Hexagonal CsPbGeO3F from first principles

CsPbGeO3F was derived from CsPbCO3F (P-6m2) by replacing C by Ge.

VASP relaxed the cell in HSE06, with PBE PAW potentials (O, F, Ge_d, Cs_sv, Pb_d), a 520 eV cutoff, Gaussian smearing of 0.02 eV, 25% exact exchange screened at 0.2 1/Å, and energies, forces and stresses corrected to twice the k-points along each axis by r2SCAN's change. That geometry also served for G0W0@HSE06 (VASP). A copy was also relaxed with r2SCAN (VASP).

Computing times, on virtual CPUs of a shared AMD EPYC server
Method | k-points | One run
HSE06 (VASP) | 3×3×3 | 6 min on 4 CPUs
r2SCAN (VASP) | 6×6×6 | 4.4 min on 2 CPUs
LAK (VASP) | 6×6×6 | 7.7 min on 2 CPUs
r2SCAN-L (VASP) | 6×6×6 | 3.3 min on 6 CPUs
G0W0@HSE06 (VASP) | 2×2×2 | 7.3 min on 16 CPUs
evGW0@r2SCAN (VASP) | 2×2×2 | 8.2 min on 6 CPUs
G0W0+BSE (VASP) | 5×5×5 | 12 min on 16 CPUs
One run is the wall time to compute the 7-atom cell from scratch, at fixed geometry with those k-points, plus any analysis of its bands, orbitals and charges, which differs between methods. Semilocal runs correct the energies, forces and stresses of HSE06 (VASP) for a coarse k-mesh, and a single run's time leaves them out. The time of a method with +BSE in its name includes its semilocal bands and screening, but not the run whose gap it borrows.

A machine-learned potential finds that this structure, once disturbed, distorts and gains at least 71 meV per atom. The G0W0@HSE06 k-mesh misses a band edge, which was reached by a step of 0.11 eV along the r2SCAN bands. Spin-orbit coupling is left out of the properties listed below, though the crystal holds Pb. The HSE06 k-mesh is coarse, which can put its gap about 0.05 eV off.

The crystal is hexagonal, P-6m2 (No. 187), with a = 5.989 Å, c = 4.856 Å. Its sites are Ge 1d (1/3, 2/3, 1/2); O 3k (0.0094, 0.5047, 1/2); F 1a (0, 0, 0); Cs 1e (2/3, 1/3, 0); Pb 1b (0, 0, 1/2). Cs has 6 O at 3.01 Å; Ge has 3 O at 1.68 Å.

At 0 K, PBEsol in the program Quantum ESPRESSO finds it unstable, with imaginary vibration at the zone centre (down to 192i cm⁻¹).

Band gap (eV): HSE06 gives 4.32, G0W0@HSE06 gives 5.10, r2SCAN gives 3.51
Formation energy (eV/atom): HSE06 gives −1.578, r2SCAN gives −1.704
Volume per atom (Å³): HSE06 gives 21.55, r2SCAN gives 21.16
Harmonic-mean hole mass (m_e): r2SCAN gives 1.03

In HSE06 the gap is indirect. The self-consistent evGW0@r2SCAN in the program VASP gives a band gap of 4.71 eV. The hybrid M05-2X in the program VASP has no result, as it failed a test of convergence. Excitons were added by the Bethe-Salpeter equation (G0W0+BSE, in VASP), on PBEsol bands moved rigidly to the gap of G0W0@HSE06. In tests, such excitons' binding energies lay up to 35% above those of published calculations. The ions are held still. In a polar crystal their screening weakens the real binding, at times severalfold if it is well under 1 eV. The equation's k-mesh and limited bands can put its refractive index 5% off, or 10% near the absorption edge. Too narrow a borrowed gap puts the excitons too low by as much, and an index too high. In G0W0+BSE, the lowest direct exciton's binding energy is 1.02 eV, the lowest bright exciton's energy is 4.32 eV and the mean refractive index at 589 nm is 2.00. The binding energy counts from the smallest direct gap, and that exciton is dark or weak.